Relaxed structures: SiGeO4

One point defect at a time was put into SiGeO4: Ge vacancy; Ge-on-Si antisite. The perfect cell has 24 atoms. Its lattice was held, and the atoms relaxed.

A neutral Ge-on-Si antisite in SiGeO4 (Cmmm), 24-atom cell, relaxed in PBE (VASP):
{"group": "Immm", "cell": {"a": 6.126, "b": 6.202, "c": 11.203}, "sites": [["Ge", "2a", 0, 0, 0], ["Ge", "4j", 0, 0.5, 0.1259], ["Ge", "4j", 0, 0.5, 0.3737], ["O", "4e", 0.1954, 0.5, 0.5], ["O", "4f", 0.2015, 0.5, 0], ["O", "8l", 0, 0.1845, 0.376], ["O", "8l", 0, 0.1901, 0.1321], ["O", "8m", 0.2034, 0.5, 0.2501], ["Si", "2c", 0, 0, 0.5], ["Si", "4i", 0, 0, 0.2528]]}
